Relaxed structures: Hf3Fe2Ni

In Hf3Fe2Ni, a fraction x of the Hf atoms was replaced by Ti. Every composition used one cell of 12 atoms with 6 of these sites, and the atoms and the lattice relaxed.

Hf3Fe2Ni (P4/mmm), relaxed in AM05 (VASP):
{"group": "P4/mmm", "cell": {"a": 3.077, "c": 9.489}, "sites": [["Fe", "2h", 0.5, 0.5, 0.1653], ["Hf", "1a", 0, 0, 0], ["Hf", "2g", 0, 0, 0.3289], ["Ni", "1d", 0.5, 0.5, 0.5]]}

Hf3Fe2Ni (P4/mmm), relaxed in vdW-DF2 (VASP):
{"group": "P4/mmm", "cell": {"a": 3.177, "c": 9.829}, "sites": [["Fe", "2h", 0.5, 0.5, 0.1651], ["Hf", "1a", 0, 0, 0], ["Hf", "2g", 0, 0, 0.3283], ["Ni", "1d", 0.5, 0.5, 0.5]]}

Hf3Fe2Ni (P4/mmm), relaxed in HISS (our DFT code):
{"group": "P4/mmm", "cell": {"a": 3.114, "c": 9.63}, "sites": [["Fe", "2h", 0.5, 0.5, 0.1634], ["Hf", "1a", 0, 0, 0], ["Hf", "2g", 0, 0, 0.3278], ["Ni", "1d", 0.5, 0.5, 0.5]]}

Hf5TiFe4Ni2 (I4/mmm), relaxed in PBEsol (our DFT code):
{"group": "I4/mmm", "cell": {"a": 4.307, "c": 18.999}, "sites": [["Fe", "8g", 0, 0.5, 0.0793], ["Hf", "2b", 0, 0, 0.5], ["Hf", "4e", 0, 0, 0.1619], ["Hf", "4e", 0, 0, 0.3362], ["Ni", "4d", 0, 0.5, 0.25], ["Ti", "2a", 0, 0, 0]]}

Hf5TiFe4Ni2 (I4/mmm), relaxed in r2SCAN+rVV10 (our DFT code):
{"group": "I4/mmm", "cell": {"a": 4.331, "c": 18.991}, "sites": [["Fe", "8g", 0, 0.5, 0.0795], ["Hf", "2b", 0, 0, 0.5], ["Hf", "4e", 0, 0, 0.1623], ["Hf", "4e", 0, 0, 0.3357], ["Ni", "4d", 0, 0.5, 0.25], ["Ti", "2a", 0, 0, 0]]}

Hf3Ti3Fe4Ni2 (I4/mmm), relaxed in PBEsol (our DFT code):
{"group": "I4/mmm", "cell": {"a": 4.243, "c": 18.532}, "sites": [["Fe", "8g", 0, 0.5, 0.0825], ["Hf", "2b", 0, 0, 0.5], ["Hf", "4e", 0, 0, 0.1658], ["Ni", "4d", 0, 0.5, 0.25], ["Ti", "2a", 0, 0, 0], ["Ti", "4e", 0, 0, 0.3379]]}

Hf3Ti3Fe4Ni2 (I4/mmm), relaxed in AM05 (VASP):
{"group": "I4/mmm", "cell": {"a": 4.235, "c": 18.493}, "sites": [["Fe", "8g", 0, 0.5, 0.0825], ["Hf", "2b", 0, 0, 0.5], ["Hf", "4e", 0, 0, 0.1657], ["Ni", "4d", 0, 0.5, 0.25], ["Ti", "2a", 0, 0, 0], ["Ti", "4e", 0, 0, 0.3379]]}

Hf3Ti3Fe4Ni2 (I4/mmm), relaxed in vdW-DF2 (VASP):
{"group": "I4/mmm", "cell": {"a": 4.366, "c": 19.16}, "sites": [["Fe", "8g", 0, 0.5, 0.0824], ["Hf", "2b", 0, 0, 0.5], ["Hf", "4e", 0, 0, 0.1656], ["Ni", "4d", 0, 0.5, 0.25], ["Ti", "2a", 0, 0, 0], ["Ti", "4e", 0, 0, 0.3387]]}

Hf3Ti3Fe4Ni2 (I4/mmm), relaxed in r2SCAN+rVV10 (our DFT code):
{"group": "I4/mmm", "cell": {"a": 4.274, "c": 18.472}, "sites": [["Fe", "8g", 0, 0.5, 0.0828], ["Hf", "2b", 0, 0, 0.5], ["Hf", "4e", 0, 0, 0.1664], ["Ni", "4d", 0, 0.5, 0.25], ["Ti", "2a", 0, 0, 0], ["Ti", "4e", 0, 0, 0.3372]]}

Hf3Ti3Fe4Ni2 (I4/mmm), relaxed in HSE06 (our DFT code):
{"group": "I4/mmm", "cell": {"a": 4.263, "c": 18.845}, "sites": [["Fe", "8g", 0, 0.5, 0.0816], ["Hf", "2b", 0, 0, 0.5], ["Hf", "4e", 0, 0, 0.1658], ["Ni", "4d", 0, 0.5, 0.25], ["Ti", "2a", 0, 0, 0], ["Ti", "4e", 0, 0, 0.3405]]}

Hf3Ti3Fe4Ni2 (I4/mmm), relaxed in HISS (our DFT code):
{"group": "I4/mmm", "cell": {"a": 4.273, "c": 18.706}, "sites": [["Fe", "8g", 0, 0.5, 0.0818], ["Hf", "2b", 0, 0, 0.5], ["Hf", "4e", 0, 0, 0.1664], ["Ni", "4d", 0, 0.5, 0.25], ["Ti", "2a", 0, 0, 0], ["Ti", "4e", 0, 0, 0.3404]]}

HfTi5Fe4Ni2 (I4/mmm), relaxed in PBEsol (our DFT code):
{"group": "I4/mmm", "cell": {"a": 4.181, "c": 17.942}, "sites": [["Fe", "8g", 0, 0.5, 0.0871], ["Hf", "2a", 0, 0, 0], ["Ni", "4d", 0, 0.5, 0.25], ["Ti", "2b", 0, 0, 0.5], ["Ti", "4e", 0, 0, 0.1667], ["Ti", "4e", 0, 0, 0.3349]]}

HfTi5Fe4Ni2 (I4/mmm), relaxed in r2SCAN+rVV10 (our DFT code):
{"group": "I4/mmm", "cell": {"a": 4.218, "c": 17.829}, "sites": [["Fe", "8g", 0, 0.5, 0.0872], ["Hf", "2a", 0, 0, 0], ["Ni", "4d", 0, 0.5, 0.25], ["Ti", "2b", 0, 0, 0.5], ["Ti", "4e", 0, 0, 0.1676], ["Ti", "4e", 0, 0, 0.3343]]}

Ti3Fe2Ni (P4/mmm), relaxed in r2SCAN (our DFT code):
{"group": "P4/mmm", "cell": {"a": 2.947, "c": 8.905}, "sites": [["Fe", "2h", 0.5, 0.5, 0.1661], ["Ni", "1d", 0.5, 0.5, 0.5], ["Ti", "1a", 0, 0, 0], ["Ti", "2g", 0, 0, 0.3293]]}

Ti3Fe2Ni (P4/mmm), relaxed in PBEsol (our DFT code):
{"group": "P4/mmm", "cell": {"a": 2.916, "c": 8.921}, "sites": [["Fe", "2h", 0.5, 0.5, 0.1652], ["Ni", "1d", 0.5, 0.5, 0.5], ["Ti", "1a", 0, 0, 0], ["Ti", "2g", 0, 0, 0.3278]]}

Ti3Fe2Ni (P4/mmm), relaxed in vdW-DF2 (VASP):
{"group": "P4/mmm", "cell": {"a": 2.994, "c": 9.236}, "sites": [["Fe", "2h", 0.5, 0.5, 0.1646], ["Ni", "1d", 0.5, 0.5, 0.5], ["Ti", "1a", 0, 0, 0], ["Ti", "2g", 0, 0, 0.3266]]}

Ti3Fe2Ni (P4/mmm), relaxed in r2SCAN+rVV10 (our DFT code):
{"group": "P4/mmm", "cell": {"a": 2.941, "c": 8.875}, "sites": [["Fe", "2h", 0.5, 0.5, 0.1662], ["Ni", "1d", 0.5, 0.5, 0.5], ["Ti", "1a", 0, 0, 0], ["Ti", "2g", 0, 0, 0.3294]]}

Ti3Fe2Ni (P4/mmm), relaxed in HISS (our DFT code):
{"group": "P4/mmm", "cell": {"a": 2.969, "c": 8.685}, "sites": [["Fe", "2h", 0.5, 0.5, 0.1691], ["Ni", "1d", 0.5, 0.5, 0.5], ["Ti", "1a", 0, 0, 0], ["Ti", "2g", 0, 0, 0.3326]]}
